Tetragonal La2Cu2Ag from first principles

This crystal was built from La2Cu2In (P4/mbm) by replacing In by Ag.

Method
PBE: plane-wave DFT (VASP), gave the structure
MACE-MPA-0: machine-learned potential, relaxed for itself
r2SCAN: meta-GGA DFT (VASP), relaxed for itself

Computing times, on virtual CPUs of a shared server
Method | k-points | One run
PBE (VASP) | 4×4×7 | 3.4 min on 2 CPUs
r2SCAN (VASP) | 4×4×7 | 5.6 min on 16 CPUs
MACE-MPA-0 | n/a | under 1 s on 1 CPU
One run is the wall time to compute the 10-atom cell from scratch, at fixed geometry with those k-points, plus any analysis of its bands, orbitals and charges, which differs between methods.

The density of states is a broadened average over interpolated bands, and can be 20% or more from the value at the Fermi level itself.

Structure
data_La2Cu2Ag
_symmetry_space_group_name_H-M 'P4/mbm'
_symmetry_Int_Tables_number 127
_cell_length_a 7.738
_cell_length_b 7.738
_cell_length_c 3.966
_cell_angle_alpha 90
_cell_angle_beta 90
_cell_angle_gamma 90
loop_
_atom_site_label
_atom_site_fract_x
_atom_site_fract_y
_atom_site_fract_z
Cu1 0.3837 0.1163 0
Ag1 0 0 0
La1 0.179 0.321 0.5

Stability
At 0 K, local-orbital PBE+D3 in the program CP2K finds no imaginary vibration at the zone centre.

Properties
Property | PBE | MACE-MPA-0 | r2SCAN
Formation energy (eV/atom) | −0.220 | −0.218 | n/a
Volume per atom (Å³) | 23.75 | 23.75 | 23.34
Bulk modulus (GPa) | n/a | 54 | n/a
Density of states at E_F (states/eV per atom) | 0.71 | n/a | 0.63
Highest phonon at Γ (cm⁻¹) | n/a | 160 | n/a

It has no band gap in PBE. With 5×5×10 k-points in place of 4×4×7, PBE gives a density of states at E_F of 0.83 states/eV per atom. r2SCAN in the program GPAW has no result, as it didn't converge within the allowed steps.